Relaxed structures: TiAu4

The crystal structure of TiAu4 was changed from I4/m to Pnma or C2/m. The composition was held, and the atoms and the lattice relaxed within each structure's symmetry.

TiAu4 (I4/m), relaxed in HSE06:
{"group": "I4/m", "cell": {"a": 6.546, "c": 3.94}, "sites": [["Au", "8h", 0.1051, 0.7075, 0.5], ["Ti", "2a", 0, 0, 0]]}

TiAu4 (Pnma), relaxed in PBEsol:
{"group": "Pnma", "cell": {"a": 4.938, "b": 4.76, "c": 14.084}, "sites": [["Au", "4c", 0.1536, 0.25, 0.0978], ["Au", "4c", 0.161, 0.25, 0.7016], ["Au", "4c", 0.162, 0.25, 0.5022], ["Au", "4c", 0.1716, 0.25, 0.3047], ["Ti", "4c", 0.1583, 0.25, 0.9012]]}

TiAu4 (Pnma), relaxed in HSE06:
{"group": "Pnma", "cell": {"a": 4.974, "b": 4.814, "c": 14.134}, "sites": [["Au", "4c", 0.1507, 0.25, 0.097], ["Au", "4c", 0.1594, 0.25, 0.5029], ["Au", "4c", 0.162, 0.25, 0.7019], ["Au", "4c", 0.169, 0.25, 0.3053], ["Ti", "4c", 0.1563, 0.25, 0.9006]]}

TiAu4 (C2/m), unstable to distortion according to a learned potential, relaxed in PBEsol:
{"group": "C2/m", "cell": {"a": 7.48, "b": 4.859, "c": 4.904, "beta": 110.1}, "sites": [["Au", "4i", 0.1006, 0.5, 0.8042], ["Au", "4i", 0.1962, 0, 0.6007], ["Ti", "2a", 0, 0, 0]]}

TiAu4 (C2/m), unstable to distortion according to a learned potential, relaxed in HSE06:
{"group": "C2/m", "cell": {"a": 7.534, "b": 4.888, "c": 4.951, "beta": 110.39}, "sites": [["Au", "4i", 0.1009, 0.5, 0.8054], ["Au", "4i", 0.1958, 0, 0.5991], ["Ti", "2a", 0, 0, 0]]}
